Relaxed structures: Zr3SeTe5

In Zr3SeTe5, every Zr atom was replaced by Ti, Sn or Hf. Each began in the structure of Zr3SeTe5, and the atoms and the lattice relaxed within its symmetry.

Hf3SeTe5 (P3m1), relaxed in r2SCAN+D3(BJ) (VASP):
{"group": "P3m1", "cell": {"a": 3.925, "c": 20.073}, "sites": [["Hf", "1b", "1/3", "2/3", 0.3322], ["Hf", "1b", "1/3", "2/3", 0.6715], ["Hf", "1b", "1/3", "2/3", 0.9901], ["Se", "1a", 0, 0, 0.919], ["Te", "1a", 0, 0, 0.2445], ["Te", "1a", 0, 0, 0.5838], ["Te", "1c", "2/3", "1/3", 0.0796], ["Te", "1c", "2/3", "1/3", 0.42], ["Te", "1c", "2/3", "1/3", 0.7592]]}

Ti3SeTe5 (P3m1), held on the lattice of Zr3SeTe5, relaxed in rev-vdW-DF2 (VASP):
{"group": "P3m1", "cell": {"a": 3.903, "c": 19.769}, "sites": [["Se", "1a", 0, 0, 0.9238], ["Te", "1a", 0, 0, 0.2487], ["Te", "1a", 0, 0, 0.5852], ["Te", "1c", "2/3", "1/3", 0.0781], ["Te", "1c", "2/3", "1/3", 0.4177], ["Te", "1c", "2/3", "1/3", 0.7544], ["Ti", "1b", "1/3", "2/3", 0.3331], ["Ti", "1b", "1/3", "2/3", 0.6697], ["Ti", "1b", "1/3", "2/3", 0.9893]]}

Ti3SeTe5 (P3m1), held on the lattice of Zr3SeTe5, relaxed in r2SCAN+D3(BJ) (VASP):
{"group": "P3m1", "cell": {"a": 3.949, "c": 19.959}, "sites": [["Se", "1a", 0, 0, 0.9248], ["Te", "1a", 0, 0, 0.2515], ["Te", "1a", 0, 0, 0.589], ["Te", "1c", "2/3", "1/3", 0.0737], ["Te", "1c", "2/3", "1/3", 0.4157], ["Te", "1c", "2/3", "1/3", 0.7532], ["Ti", "1b", "1/3", "2/3", 0.3335], ["Ti", "1b", "1/3", "2/3", 0.671], ["Ti", "1b", "1/3", "2/3", 0.9876]]}
